PbMnO4 (P21/c)

The starting structure is that of PbCrO4 (P21/c), with Cr replaced by Mn.

VASP relaxed the atoms and the lattice in PBE+U, with PBE PAW potentials (O, Mn_pv, Pb_d), a 520 eV cutoff, Gaussian smearing of 0.05 eV, U = 3.9 eV on Mn d and 4×3×3 k-points along the computed cell's own vectors. r2SCAN was run once at that geometry, with no U, from the same starting spins. The spins are collinear and spin–orbit coupling is left out, so no moment has an orbital part. An atom's moment is the part within a sphere round it, so the atoms' moments needn't add up to the cell's. In a test, such moments on V to Ni lay typically 0.2 to 0.4 μB from measured ordered moments. In a test, a search of spin orders like the one below ended with antiparallel spins for three in four known antiferromagnets, and with parallel ones for seven in eight ferromagnets.

Computing times, on virtual CPUs of a shared server
Method | k-points | Work | Runs | Total CPU time
PBE+U (VASP) | 4×3×3 | 1 cell of 24 atoms, relaxed | 8 | 5.5 h
r2SCAN (VASP) | 4×3×3 | 1 cell of 24 atoms, fixed geometry | 1 | 73 min
A total includes any relaxation, mostly from another method's geometry, and further runs for band edges, spin states, other properties or references, whose cells and meshes can differ.

In a metal, r2SCAN tends to overstate moments. The PBE+U formation energy is against the pure elements, each relaxed by the same method but with no U on Mn. It includes the fitted corrections of Wang et al. (2021) that the Materials Project uses: −0.687 eV for each O and −1.668 eV for each Mn. In a test on known compounds, such values lay typically 0.05 eV per atom from measured enthalpies, and over 0.18 in one case of ten. It doesn't show whether the crystal is stable against other compounds.

The crystal is monoclinic, P21/c (No. 14), with a = 6.910 Å, b = 7.554 Å, c = 8.754 Å, β = 126.4°. These and the sites are of the conventional cell, and the computed one has 24 atoms.

Element | Site | Position | Spin moment in PBE+U (μB) | Spin moment in r2SCAN (μB)
O | 4e | 0.5958, 0.2892, 0.3840 | −0.04 | −0.01
O | 4e | 0.3542, 0.4038, 0.0396 | −0.04 | −0.01
O | 4e | 0.2005, 0.4975, 0.2563 | −0.06 | −0.03
O | 4e | 0.1381, 0.1621, 0.1244 | −0.06 | −0.03
Mn | 4e | 0.3127, 0.3383, 0.2025 | 1.16 | 1.01
Pb | 4e | 0.2076, 0.8520, 0.2899 | 0.01 | 0.01

Net spin moment of the 24-atom cell: PBE+U gives 4.00 μB, r2SCAN gives 4.00 μB
Formation energy: PBE+U gives −1.370 eV/atom
Volume: PBE+U gives 15.32 Å³ per atom

In PBE+U the state given has parallel spins, and no gap or one of under 0.1 eV. Its spins started with sizes of 5 μB on Mn. The crystal was first relaxed from a start with parallel spins, and two other patterns of signs were then tried at that geometry. The first state is the one given. The nearest other had antiparallel spins that don't cancel, with a net moment of 2.00 μB for this cell, and lay 8 meV per atom of Mn above it. So small a difference leaves the true order open. The relaxation kept the symmetry of the atoms and their starting spins. Any distortions of under 0.02 Å were then averaged out.